Relaxed structures: Cu12Sn2SiGe

Biaxial strain was applied to Cu12Sn2SiGe in the (010) plane. Positive strain is tensile. Indices refer to the conventional cell of the ordered crystal (Fmm2). The atoms and the rest of the lattice relaxed, so that the only stress is the imposed one.

Cu12Sn2SiGe (Fmm2), -1% biaxial strain in the (010) plane, relaxed in PBE (GPAW):
{"group": "Fmm2", "cell": {"a": 8.42, "b": 11.197, "c": 9.2}, "sites": [["Cu", "8c", 0, 0.1143, 0.0771], ["Cu", "8c", 0, 0.1161, 0.5821], ["Cu", "8c", 0, 0.2484, 0.8485], ["Cu", "8d", 0.2455, 0, 0.6696], ["Cu", "16e", 0.2471, 0.1157, 0.9147], ["Ge", "4a", 0, 0, 0.3326], ["Si", "4a", 0, 0, 0.8338], ["Sn", "8b", 0.25, 0.25, 0.1602]]}

Cu12Sn2SiGe (Fmm2), -2% biaxial strain in the (010) plane, relaxed in PBE (GPAW):
{"group": "Fmm2", "cell": {"a": 8.335, "b": 11.369, "c": 9.107}, "sites": [["Cu", "8c", 0, 0.113, 0.4221], ["Cu", "8c", 0, 0.1149, 0.9166], ["Cu", "8c", 0, 0.2491, 0.6498], ["Cu", "8d", 0.2459, 0, 0.8308], ["Cu", "16e", 0.2471, 0.1149, 0.5863], ["Ge", "4a", 0, 0, 0.1668], ["Si", "4a", 0, 0, 0.6662], ["Sn", "8b", 0.25, 0.25, 0.3416]]}

Cu12Sn2SiGe (Fmm2), -3% biaxial strain in the (010) plane, relaxed in PBE (GPAW):
{"group": "Fmm2", "cell": {"a": 8.25, "b": 11.573, "c": 9.014}, "sites": [["Cu", "8c", 0, 0.1116, 0.0788], ["Cu", "8c", 0, 0.1137, 0.585], ["Cu", "8c", 0, 0.2498, 0.8524], ["Cu", "8d", 0.2464, 0, 0.6685], ["Cu", "16e", 0.247, 0.1142, 0.9124], ["Ge", "4a", 0, 0, 0.3342], ["Si", "4a", 0, 0, 0.8342], ["Sn", "8b", 0.25, 0.25, 0.1564]]}

Cu12Sn2SiGe (Fmm2), -3% biaxial strain in the (010) plane, other dimensions held, relaxed in PBE (GPAW):
{"group": "Fmm2", "cell": {"a": 8.25, "b": 11.056, "c": 9.014}, "sites": [["Cu", "8c", 0, 0.1146, 0.0783], ["Cu", "8c", 0, 0.1163, 0.5832], ["Cu", "8c", 0, 0.249, 0.8485], ["Cu", "8d", 0.2463, 0, 0.6689], ["Cu", "16e", 0.2473, 0.1161, 0.914], ["Ge", "4a", 0, 0, 0.3332], ["Si", "4a", 0, 0, 0.8338], ["Sn", "8b", 0.25, 0.25, 0.1597]]}
